Relaxed structures: SrEuAl8

Biaxial strain was applied to SrEuAl8 in the (001) plane. Positive strain is tensile. Indices refer to the conventional cell of the ordered crystal (Cmmm). On the tetragonal axes of the simpler crystal in which Sr and Eu aren't told apart, (001) is of the type {110}. The atoms and the rest of the lattice relaxed, so that the only stress is the imposed one.

SrEuAl8 (Cmmm), -1.5% biaxial strain in the (001) plane, spin-polarized, relaxed in PBE (VASP):
{"group": "Cmmm", "cell": {"a": 6.131, "b": 11.065, "c": 6.301}, "sites": [["Al", "4i", 0, 0.3843, 0], ["Al", "4j", 0, 0.1149, 0.5], ["Al", "8m", 0.25, 0.25, 0.2527], ["Eu", "2c", 0, 0.5, 0.5], ["Sr", "2a", 0, 0, 0]]}

SrEuAl8 (Cmmm), -3% biaxial strain in the (001) plane, spin-polarized, relaxed in PBE (VASP):
{"group": "Cmmm", "cell": {"a": 6.038, "b": 10.897, "c": 6.39}, "sites": [["Al", "4i", 0, 0.3835, 0], ["Al", "4j", 0, 0.1154, 0.5], ["Al", "8m", 0.25, 0.25, 0.2532], ["Eu", "2c", 0, 0.5, 0.5], ["Sr", "2a", 0, 0, 0]]}

SrEuAl8 (Cmmm), -4.5% biaxial strain in the (001) plane, spin-polarized, relaxed in PBE (VASP):
{"group": "Cmmm", "cell": {"a": 5.944, "b": 10.728, "c": 6.489}, "sites": [["Al", "4i", 0, 0.3824, 0], ["Al", "4j", 0, 0.1161, 0.5], ["Al", "8m", 0.25, 0.25, 0.2537], ["Eu", "2c", 0, 0.5, 0.5], ["Sr", "2a", 0, 0, 0]]}

SrEuAl8 (Cmmm), -4.5% biaxial strain in the (001) plane, other dimensions held, spin-polarized, relaxed in PBE (VASP):
{"group": "Cmmm", "cell": {"a": 5.944, "b": 10.728, "c": 6.223}, "sites": [["Al", "4i", 0, 0.3844, 0], ["Al", "4j", 0, 0.1147, 0.5], ["Al", "8m", 0.25, 0.25, 0.2528], ["Eu", "2c", 0, 0.5, 0.5], ["Sr", "2a", 0, 0, 0]]}
